Relaxed structures: MgScNi

In MgScNi, every Ni atom was replaced by Cu, Rh or Pt. Each began in the structure of MgScNi, and the atoms and the lattice relaxed within its symmetry.

MgScNi (I4mm), relaxed in PBEsol (our DFT code):
{"group": "I4mm", "cell": {"a": 3.124, "c": 10.788}, "sites": [["Mg", "2a", 0, 0, 0.7226], ["Ni", "2a", 0, 0, 0.3692], ["Sc", "2a", 0, 0, 0.9977]]}

MgScNi (I4mm), relaxed in LDA (VASP):
{"group": "I4mm", "cell": {"a": 3.082, "c": 10.674}, "sites": [["Mg", "2a", 0, 0, 0.7228], ["Ni", "2a", 0, 0, 0.3689], ["Sc", "2a", 0, 0, 0.9978]]}

MgScNi (I4mm), relaxed in optPBE-vdW (VASP):
{"group": "I4mm", "cell": {"a": 3.177, "c": 10.788}, "sites": [["Mg", "2a", 0, 0, 0.7219], ["Ni", "2a", 0, 0, 0.3684], ["Sc", "2a", 0, 0, 0.9992]]}

MgScNi (I4mm), relaxed in r2SCAN+rVV10 (our DFT code):
{"group": "I4mm", "cell": {"a": 3.126, "c": 10.879}, "sites": [["Mg", "2a", 0, 0, 0.7237], ["Ni", "2a", 0, 0, 0.3677], ["Sc", "2a", 0, 0, 0.9981]]}

MgScNi (I4mm), relaxed in HSE06 (our DFT code):
{"group": "I4mm", "cell": {"a": 3.164, "c": 10.812}, "sites": [["Mg", "2a", 0, 0, 0.724], ["Ni", "2a", 0, 0, 0.3691], ["Sc", "2a", 0, 0, 0.9963]]}

MgScCu (I4mm), relaxed in PBEsol (our DFT code):
{"group": "I4mm", "cell": {"a": 3.145, "c": 11.137}, "sites": [["Cu", "2a", 0, 0, 0.3641], ["Mg", "2a", 0, 0, 0.7204], ["Sc", "2a", 0, 0, 0.005]]}

MgScCu (I4mm), relaxed in LDA (VASP):
{"group": "I4mm", "cell": {"a": 3.1, "c": 11.03}, "sites": [["Cu", "2a", 0, 0, 0.3636], ["Mg", "2a", 0, 0, 0.7206], ["Sc", "2a", 0, 0, 0.0053]]}

MgScCu (I4mm), relaxed in optPBE-vdW (VASP):
{"group": "I4mm", "cell": {"a": 3.191, "c": 11.218}, "sites": [["Cu", "2a", 0, 0, 0.3631], ["Mg", "2a", 0, 0, 0.7194], ["Sc", "2a", 0, 0, 0.007]]}

MgScCu (I4mm), relaxed in r2SCAN+rVV10 (our DFT code):
{"group": "I4mm", "cell": {"a": 3.158, "c": 11.161}, "sites": [["Cu", "2a", 0, 0, 0.3627], ["Mg", "2a", 0, 0, 0.7214], ["Sc", "2a", 0, 0, 0.0053]]}

MgScCu (I4mm), relaxed in HSE06 (our DFT code):
{"group": "I4mm", "cell": {"a": 3.194, "c": 11.246}, "sites": [["Cu", "2a", 0, 0, 0.3622], ["Mg", "2a", 0, 0, 0.7206], ["Sc", "2a", 0, 0, 0.0067]]}

MgScRh (I4mm), relaxed in PBEsol (our DFT code):
{"group": "I4mm", "cell": {"a": 3.191, "c": 10.659}, "sites": [["Mg", "2a", 0, 0, 0.7197], ["Rh", "2a", 0, 0, 0.3685], ["Sc", "2a", 0, 0, 0.0013]]}

MgScRh (I4mm), relaxed in LDA (VASP):
{"group": "I4mm", "cell": {"a": 3.162, "c": 10.503}, "sites": [["Mg", "2a", 0, 0, 0.7194], ["Rh", "2a", 0, 0, 0.3682], ["Sc", "2a", 0, 0, 0.0019]]}

MgScRh (I4mm), relaxed in optPBE-vdW (VASP):
{"group": "I4mm", "cell": {"a": 3.24, "c": 10.68}, "sites": [["Mg", "2a", 0, 0, 0.7194], ["Rh", "2a", 0, 0, 0.3676], ["Sc", "2a", 0, 0, 0.0025]]}

MgScRh (I4mm), relaxed in r2SCAN+rVV10 (our DFT code):
{"group": "I4mm", "cell": {"a": 3.204, "c": 10.655}, "sites": [["Mg", "2a", 0, 0, 0.7204], ["Rh", "2a", 0, 0, 0.3672], ["Sc", "2a", 0, 0, 0.0019]]}

MgScRh (I4mm), relaxed in HSE06 (our DFT code):
{"group": "I4mm", "cell": {"a": 3.212, "c": 10.676}, "sites": [["Mg", "2a", 0, 0, 0.721], ["Rh", "2a", 0, 0, 0.3673], ["Sc", "2a", 0, 0, 0.0011]]}

MgScPt (I4mm), relaxed in PBEsol (our DFT code):
{"group": "I4mm", "cell": {"a": 3.425, "c": 9.358}, "sites": [["Mg", "2a", 0, 0, 0.7089], ["Pt", "2a", 0, 0, 0.3714], ["Sc", "2a", 0, 0, 0.0093]]}

MgScPt (I4mm), relaxed in LDA (VASP):
{"group": "I4mm", "cell": {"a": 3.404, "c": 9.185}, "sites": [["Mg", "2a", 0, 0, 0.7082], ["Pt", "2a", 0, 0, 0.371], ["Sc", "2a", 0, 0, 0.0104]]}

MgScPt (I4mm), relaxed in optPBE-vdW (VASP):
{"group": "I4mm", "cell": {"a": 3.478, "c": 9.381}, "sites": [["Mg", "2a", 0, 0, 0.7083], ["Pt", "2a", 0, 0, 0.3706], ["Sc", "2a", 0, 0, 0.0106]]}

MgScPt (I4mm), relaxed in r2SCAN+rVV10 (our DFT code):
{"group": "I4mm", "cell": {"a": 3.432, "c": 9.391}, "sites": [["Mg", "2a", 0, 0, 0.71], ["Pt", "2a", 0, 0, 0.3698], ["Sc", "2a", 0, 0, 0.0097]]}

MgScPt (I4mm), relaxed in HSE06 (our DFT code):
{"group": "I4mm", "cell": {"a": 3.447, "c": 9.418}, "sites": [["Mg", "2a", 0, 0, 0.7099], ["Pt", "2a", 0, 0, 0.3703], ["Sc", "2a", 0, 0, 0.0093]]}

MgScPt (I4mm), held on the lattice of MgScNi, relaxed in r2SCAN (our DFT code):
{"group": "I4mm", "cell": {"a": 3.135, "c": 10.925}, "sites": [["Mg", "2a", 0, 0, 0.719], ["Pt", "2a", 0, 0, 0.3634], ["Sc", "2a", 0, 0, 0.0071]]}

MgScPt (I4mm), held on the lattice of MgScNi, relaxed in PBEsol (our DFT code):
{"group": "I4mm", "cell": {"a": 3.124, "c": 10.788}, "sites": [["Mg", "2a", 0, 0, 0.7174], ["Pt", "2a", 0, 0, 0.3643], ["Sc", "2a", 0, 0, 0.0078]]}

MgScPt (I4mm), held on the lattice of MgScNi, relaxed in LDA (VASP):
{"group": "I4mm", "cell": {"a": 3.081, "c": 10.673}, "sites": [["Mg", "2a", 0, 0, 0.7166], ["Pt", "2a", 0, 0, 0.3632], ["Sc", "2a", 0, 0, 0.0097]]}

MgScPt (I4mm), held on the lattice of MgScNi, relaxed in optPBE-vdW (VASP):
{"group": "I4mm", "cell": {"a": 3.177, "c": 10.791}, "sites": [["Mg", "2a", 0, 0, 0.7173], ["Pt", "2a", 0, 0, 0.3635], ["Sc", "2a", 0, 0, 0.0087]]}

MgScPt (I4mm), held on the lattice of MgScNi, relaxed in r2SCAN+rVV10 (our DFT code):
{"group": "I4mm", "cell": {"a": 3.126, "c": 10.88}, "sites": [["Mg", "2a", 0, 0, 0.7186], ["Pt", "2a", 0, 0, 0.3631], ["Sc", "2a", 0, 0, 0.0078]]}

MgScPt (I4mm), held on the lattice of MgScNi, relaxed in HSE06 (our DFT code):
{"group": "I4mm", "cell": {"a": 3.164, "c": 10.812}, "sites": [["Mg", "2a", 0, 0, 0.7194], ["Pt", "2a", 0, 0, 0.3639], ["Sc", "2a", 0, 0, 0.0061]]}
